Relaxed structures: ZrTiS4

Shear strain was applied to ZrTiS4 between [0001] and [1-100]. The strain is the decrease of the right angle between them, in hundredths of a radian. Only the atoms relaxed in the strained cells.

ZrTiS4 (P-3m1), relaxed in optB88-vdW (SIESTA):
{"group": "P-3m1", "cell": {"a": 3.555, "c": 11.491}, "sites": [["S", "2d", "1/3", "2/3", 0.1321], ["S", "2d", "1/3", "2/3", 0.6194], ["Ti", "1b", 0, 0, 0.5], ["Zr", "1a", 0, 0, 0]]}

ZrTiS4 (P-3m1), +1.8% shear strain between [0001] and [1-100], relaxed in PBE+D3(BJ) (VASP):
{"group": "C2/m", "cell": {"a": 6.08, "b": 3.51, "c": 11.221, "beta": 91.03}, "sites": [["S", "4i", 0.1704, 0.5, 0.6217], ["S", "4i", 0.1709, 0.5, 0.1354], ["Ti", "2c", 0, 0, 0.5], ["Zr", "2a", 0, 0, 0]]}

ZrTiS4 (P-3m1), +1.8% shear strain between [0001] and [1-100], relaxed in optB88-vdW (SIESTA):
{"group": "C2/m", "cell": {"a": 6.159, "b": 3.556, "c": 11.492, "beta": 91.03}, "sites": [["S", "4i", 0.1704, 0.5, 0.6194], ["S", "4i", 0.1709, 0.5, 0.1321], ["Ti", "2c", 0, 0, 0.5], ["Zr", "2a", 0, 0, 0]]}

ZrTiS4 (P-3m1), +3.6% shear strain between [0001] and [1-100], relaxed in PBE+D3(BJ) (VASP):
{"group": "C2/m", "cell": {"a": 6.08, "b": 3.51, "c": 11.222, "beta": 92.06}, "sites": [["S", "4i", 0.1742, 0.5, 0.6216], ["S", "4i", 0.1752, 0.5, 0.1354], ["Ti", "2c", 0, 0, 0.5], ["Zr", "2a", 0, 0, 0]]}

ZrTiS4 (P-3m1), +3.6% shear strain between [0001] and [1-100], relaxed in optB88-vdW (SIESTA):
{"group": "C2/m", "cell": {"a": 6.16, "b": 3.556, "c": 11.493, "beta": 92.06}, "sites": [["S", "4i", 0.1742, 0.5, 0.6194], ["S", "4i", 0.1751, 0.5, 0.1321], ["Ti", "2c", 0, 0, 0.5], ["Zr", "2a", 0, 0, 0]]}

ZrTiS4 (P-3m1), +5.4% shear strain between [0001] and [1-100], relaxed in PBE+D3(BJ) (VASP):
{"group": "C2/m", "cell": {"a": 6.082, "b": 3.51, "c": 11.225, "beta": 93.09}, "sites": [["S", "4i", 0.178, 0.5, 0.6216], ["S", "4i", 0.1796, 0.5, 0.1354], ["Ti", "2c", 0, 0, 0.5], ["Zr", "2a", 0, 0, 0]]}

ZrTiS4 (P-3m1), +5.4% shear strain between [0001] and [1-100], relaxed in optB88-vdW (SIESTA):
{"group": "C2/m", "cell": {"a": 6.161, "b": 3.556, "c": 11.495, "beta": 93.09}, "sites": [["S", "4i", 0.178, 0.5, 0.6193], ["S", "4i", 0.1794, 0.5, 0.1321], ["Ti", "2c", 0, 0, 0.5], ["Zr", "2a", 0, 0, 0]]}
